NiTl2F6 (P-3m1)

NiTl2F6 was modelled from PdTl2F6 (P-3m1) by replacing Pd by Ni.

Method
We optimised the atoms and lattice with plane-wave r2SCAN in VASP, keeping the symmetry. We then ran the hybrid HSE06 (VASP) on the result. For comparison we relaxed it with PBEsol (Quantum ESPRESSO) and the machine-learned potential PET-MAD-S 1.6.

Computing times, on virtual CPUs of a shared Intel Xeon server
Method | k-points | One run
r2SCAN (VASP) | 7×7×7 | not given
PBEsol (Quantum ESPRESSO) | 7×7×7 | 2.1 min on 4 CPUs
LAK (VASP) | 7×7×7 | not given
HSE06 (VASP) | 4×4×4 | not given
PET-MAD-S 1.6 | n/a | under 1 s on 1 CPU
PBEsol+DMFT (w2dynamics) | 8×8×8 | not given
One run is the wall time to compute the 9-atom cell from scratch, at fixed geometry with those k-points, plus any analysis of its bands, orbitals and charges, which differs between methods. DMFT's k-points and times are for primitive cells, which can have fewer atoms, and one run covers its bands and all the iterations of its loop.

The properties listed below are for a state with no moment on Ni. Spin-orbit coupling is left out of the properties listed below, though the crystal holds Tl.

Structure
{"space_group": "P-3m1 (No. 164)", "abc_angstrom": [5.689, 5.689, 4.659], "angles": [90, 90, 120], "sites": [["F", "6i", 0.3037, 0.1519, 0.2161], ["Ni", "1a", 0, 0, 0], ["Tl", "2d", 0.3333, 0.6667, 0.3137]]}

Stability
At 0 K, PBEsol in the program VASP finds no imaginary vibration at the zone centre.

Properties
Property | r2SCAN | HSE06 | PBEsol | PET-MAD-S 1.6
Band gap (eV) | 1.16 | 1.95 | 0.93 | n/a
Formation energy (eV/atom) | −1.950 | n/a | −1.703 | n/a
Volume per atom (Å³) | 14.51 | n/a | 14.36 | 14.90
Bulk modulus (GPa) | 33 | n/a | 30 | 29
Shear modulus (GPa) | 13 | n/a | 10 | 10
Debye temperature from elasticity (K) | 181 | n/a | 157 | 163
Highest phonon at Γ (cm⁻¹) | n/a | n/a | n/a | 605

In r2SCAN the gap is indirect; the valence edge is mainly Tl s and F p; the conduction edge is mainly Ni d and F p. In VASP, PBEsol gives a Debye temperature from elasticity of 144 K (while in Quantum ESPRESSO it gives 157 K). Dynamical mean-field theory (PBEsol+DMFT in w2dynamics; U = 8.9 eV and J = 0.93 eV on Ni d; a static U of 12 eV on F p) describes the paramagnet at 600 K. Such results depend on U and J, and some true Mott insulators stay metals. The paramagnet is a metal whose carriers scatter off the localised d electrons of Ni, so no mass enhancement is given. It has unscreened d moments of up to 1.6 μB.